Relaxed structures: Ti2CuAl3

The amount of Zn in Ti2CuAl3 was varied, by putting it in place of one Al atom (next to 4 Al, 2 Cu and 6 Ti) in cells of 36, 24 and 12 atoms. In each cell the atoms and the lattice relaxed.

Zn substituting for Al (next to 4 Al, 2 Cu and 6 Ti) in Ti2CuAl3 (Cm), 5.56% Zn, relaxed in PBE (VASP):
36
Lattice="5.206 -2.7128 5.7747 5.206 -2.7128 -5.7747 7.289 5.3939 0" pbc="T T T"
Al 6.236 -0.916 -3.864
Al 8.879 -0.027 -3.856
Cu 11.511 0.89 -3.837
Ti 8.74 -4.471 -1.925
Al 5.229 -2.716 -1.924
Cu 7.867 -1.803 -1.93
Ti 10.516 -0.993 -1.917
Al 4.352 0.019 -1.921
Al 13.197 0.001 -1.924
Ti 7.177 0.934 -1.943
Al 9.875 1.789 -1.918
Ti 8.959 4.416 -1.932
Al 9.551 -2.702 0
Ti 3.535 -1.753 0
Ti 12.386 -1.772 0
Al 6.237 -0.905 0
Al 15.079 -0.918 0
Al 8.859 -0.019 0
Cu 2.676 0.905 0
Cu 11.517 0.894 0
Ti 5.347 1.733 0
Ti 14.166 1.706 0
Zn 8.031 2.696 0
Al 7.303 5.334 0
Ti 8.74 -4.471 1.925
Al 5.229 -2.716 1.924
Cu 7.867 -1.803 1.93
Ti 10.516 -0.993 1.917
Al 4.352 0.019 1.921
Al 13.197 0.001 1.924
Ti 7.177 0.934 1.943
Al 9.875 1.789 1.918
Ti 8.959 4.416 1.932
Cu 11.511 0.89 3.837
Al 6.236 -0.916 3.864
Al 8.879 -0.027 3.856

Zn substituting for Al (next to 4 Al, 2 Cu and 6 Ti) in Ti2CuAl3 (Cm), 8.33% Zn, relaxed in PBE (VASP):
24
Lattice="1.5617 -5.4073 3.8511 1.5617 -5.4073 -3.8511 7.2831 5.3896 0" pbc="T T T"
Ti 3.229 -6.383 -1.914
Al 5.905 -5.385 -1.935
Al 2.589 -3.61 -1.935
Al 5.225 -2.719 -1.931
Cu 7.861 -1.806 -1.914
Ti 7.173 0.93 -1.942
Ti 5.091 -7.161 0
Al 7.782 -6.309 0
Al 1.578 -5.402 0
Cu 4.226 -4.499 0
Ti 6.869 -3.684 0
Al 9.55 -2.704 0
Ti 3.532 -1.759 0
Al 6.227 -0.901 0
Cu 2.666 0.898 0
Ti 5.342 1.74 0
Zn 8.033 2.691 0
Al 7.3 5.323 0
Ti 3.229 -6.383 1.914
Al 5.905 -5.385 1.935
Al 2.589 -3.61 1.935
Al 5.225 -2.719 1.931
Cu 7.861 -1.806 1.914
Ti 7.173 0.93 1.942

Zn substituting for Al (next to 4 Al, 2 Cu and 6 Ti) in Ti2CuAl3 (Cm), 16.7% Zn, relaxed in PBE (VASP):
12
Lattice="3.6272 2.6758 -1.9312 5.1998 -2.7153 1.9326 1.5713 -5.3903 -3.8623" pbc="T T T"
Cu 4.216 -4.505 -3.852
Ti 6.862 -3.68 -3.85
Ti 3.527 -1.769 -3.877
Al 5.913 -5.386 -1.924
Al 2.585 -3.591 -1.934
Al 5.213 -2.707 -1.926
Cu 7.858 -1.811 -1.94
Zn 4.38 -0.007 -1.936
Al 3.644 2.613 -1.936
Ti 6.892 -3.67 -0.011
Ti 3.525 -1.762 0.016
Al 6.203 -0.914 0.005

Zn substituting for Al (next to 4 Al, 2 Cu and 6 Ti) in Ti2CuAl3 (Cm), 16.7% Zn, relaxed in r2SCAN (GPAW):
12
Lattice="3.5943 2.6513 -1.9231 5.1598 -2.7004 1.9241 1.5646 -5.3512 -3.8461" pbc="T T T"
Ti 3.5 -1.759 -3.858
Cu 4.185 -4.473 -3.836
Ti 6.803 -3.662 -3.837
Al 5.87 -5.352 -1.916
Al 2.573 -3.57 -1.928
Al 5.177 -2.688 -1.918
Cu 7.794 -1.805 -1.933
Zn 4.346 -0.014 -1.929
Al 3.609 2.588 -1.929
Ti 6.838 -3.648 -0.008
Ti 3.497 -1.753 0.013
Al 6.155 -0.916 0.007
